Relaxed structures: AuAgSn2

Films of AuAgSn2 with (001) faces were cut to different thicknesses. Each has the bulk's composition, and bare surfaces. Indices refer to the conventional cell of the ordered crystal (P21/m). The in-plane lattice was held at the bulk's, and all atoms relaxed.

AuAgSn2 (P21/m), relaxed in r2SCAN:
{"group": "P2_1/m", "cell": {"a": 5.796, "b": 4.194, "c": 7.767, "beta": 109.58}, "sites": [["Ag", "2e", 0.0869, 0.75, 0.2815], ["Au", "2e", 0.3922, 0.25, 0.2205], ["Sn", "2e", 0.2385, 0.75, 0.9427], ["Sn", "2e", 0.3013, 0.25, 0.5714]]}

The (001) surface of AuAgSn2 (P21/m), 7.0 Å film, relaxed in r2SCAN:
8
Lattice="5.7863 0 0 0 4.1992 0 0 0 18.9719" pbc="T T F"
Sn 5.744 1.05 6.745
Ag 2.799 1.05 7.304
Au 4.604 3.149 8.155
Sn 1.617 3.149 8.84
Sn 4.597 1.05 10.132
Au 1.609 1.05 10.817
Ag 3.414 3.149 11.668
Sn 0.469 3.149 12.227

The (001) surface of AuAgSn2 (P21/m), 7.0 Å film, relaxed in PBEsol:
8
Lattice="5.6661 0 0 0 4.3029 0 0 0 18.9719" pbc="T T F"
Sn 5.566 1.076 6.823
Ag 2.688 1.076 7.46
Au 4.425 3.227 8.148
Sn 1.528 3.227 8.866
Sn 4.556 1.076 10.106
Au 1.659 1.076 10.824
Ag 3.396 3.227 11.512
Sn 0.518 3.227 12.149

The (001) surface of AuAgSn2 (P21/m), 14.1 Å film, relaxed in r2SCAN:
16
Lattice="5.7863 0 0 0 4.1992 0 0 0 26.0054" pbc="T T F"
Sn 0.004 1.05 6.547
Ag 2.819 1.05 7.195
Au 4.652 3.149 7.982
Sn 1.687 3.149 8.781
Sn 4.869 1.05 9.866
Au 1.596 1.05 11.01
Ag 3.523 3.149 11.26
Sn 0.369 3.149 12.567
Sn 3.165 1.05 13.438
Ag 0.01 1.05 14.746
Au 1.938 3.149 14.996
Sn 4.45 3.149 16.139
Sn 1.846 1.05 17.224
Au 4.668 1.05 18.024
Ag 0.714 3.149 18.811
Sn 3.529 3.149 19.459

The (001) surface of AuAgSn2 (P21/m), 14.1 Å film, relaxed in PBEsol:
16
Lattice="5.6661 0 0 0 4.3029 0 0 0 26.0054" pbc="T T F"
Sn 5.526 1.076 6.738
Ag 2.646 1.076 7.417
Au 4.412 3.227 8.132
Sn 1.526 3.227 8.882
Sn 4.591 1.076 9.996
Au 1.538 1.076 10.953
Ag 3.334 3.227 11.398
Sn 0.361 3.227 12.521
Sn 3.099 1.076 13.485
Ag 0.126 1.076 14.607
Au 1.922 3.227 15.053
Sn 4.535 3.227 16.01
Sn 1.934 1.076 17.124
Au 4.714 1.076 17.873
Ag 0.814 3.227 18.588
Sn 3.6 3.227 19.268

The (001) surface of AuAgSn2 (P21/m), 21.1 Å film, relaxed in r2SCAN:
24
Lattice="5.7863 0 0 0 4.1992 0 0 0 33.0388" pbc="T T F"
Sn 0.21 1.05 6.357
Ag 3.031 1.05 7.035
Au 4.882 3.149 7.818
Sn 1.898 3.149 8.617
Sn 5.093 1.05 9.693
Au 1.81 1.05 10.873
Ag 3.737 3.149 11.094
Sn 0.589 3.149 12.385
Sn 3.278 1.05 13.348
Ag 0.127 1.05 14.486
Au 2.068 3.149 14.93
Sn 4.655 3.149 16.096
Sn 1.985 1.05 16.943
Au 4.572 1.05 18.109
Ag 0.727 3.149 18.553
Sn 3.363 3.149 19.69
Sn 0.265 1.05 20.654
Ag 2.904 1.05 21.945
Au 4.83 3.149 22.165
Sn 1.547 3.149 23.346
Sn 4.742 1.05 24.422
Au 1.758 1.05 25.221
Ag 3.609 3.149 26.004
Sn 0.643 3.149 26.681

The (001) surface of AuAgSn2 (P21/m), 21.1 Å film, relaxed in PBEsol:
24
Lattice="5.6661 0 0 0 4.3029 0 0 0 33.0388" pbc="T T F"
Sn 5.529 1.076 6.715
Ag 2.647 1.076 7.414
Au 4.42 3.227 8.12
Sn 1.526 3.227 8.883
Sn 4.599 1.076 9.979
Au 1.542 1.076 10.979
Ag 3.338 3.227 11.385
Sn 0.357 3.227 12.477
Sn 3.086 1.076 13.501
Ag 0.121 1.076 14.492
Au 1.891 3.227 15.098
Sn 4.573 3.227 16.015
Sn 1.929 1.076 17.024
Au 4.611 1.076 17.941
Ag 0.715 3.227 18.547
Sn 3.416 3.227 19.538
Sn 0.479 1.076 20.562
Ag 3.164 1.076 21.653
Au 4.96 3.227 22.06
Sn 1.903 3.227 23.059
Sn 4.976 1.076 24.156
Au 2.082 1.076 24.919
Ag 3.855 3.227 25.625
Sn 0.973 3.227 26.324
